Orthorhombic V2ZrSnH2 from first principles

V2ZrSnH2 was built from VSnH (Cm; itself made from V2H by substitution) by replacing 50% of the Sn by Ge in an ordered pattern, then replacing Ge by Zr.

How was it computed?
The geometry is from PBEsol (GPAW, 550 eV cutoff) under symmetry constraints. Single-point runs followed with r2SCAN (VASP).

Computing times, on virtual CPUs of a shared server
Method | k-points | One run
PBEsol (GPAW) | 12×11×7 | 2.1 min on 4 CPUs
r2SCAN (VASP) | 12×11×7 | not given
One run is the wall time to compute the 6-atom cell from scratch, at fixed geometry with those k-points, plus any analysis of its bands, orbitals and charges, which differs between methods.

The cell's proportions changed by 69% as it relaxed. The density of states is a broadened average over interpolated bands, and can be 20% or more from the value at the Fermi level itself.

What does the calculation predict?
Method | Formation energy (eV/atom) | Volume per atom (Å³) | Density of states at E_F (states/eV per atom)
PBEsol | −0.192 | 12.00 | 0.54
r2SCAN | n/a | n/a | 0.39

It has no band gap in PBEsol, and the states at the Fermi level are mainly V d.

What is known of its stability?
The machine-learned potential PET-OMat-S relaxes the crystal into a higher symmetry, or very nearly so.

Where are the atoms?
data_V2ZrSnH2
_symmetry_space_group_name_H-M 'Pmm2'
_symmetry_Int_Tables_number 25
_cell_length_a 3.96
_cell_length_b 4.458
_cell_length_c 4.079
_cell_angle_alpha 90
_cell_angle_beta 90
_cell_angle_gamma 90
loop_
_atom_site_label
_atom_site_fract_x
_atom_site_fract_y
_atom_site_fract_z
H1 0 0.5 0.8386
H2 0.5 0.5 0.355
V1 0 0.5 0.3429
V2 0.5 0.5 0.8135
Zr1 0 0 0.8265
Sn1 0.5 0 0.3236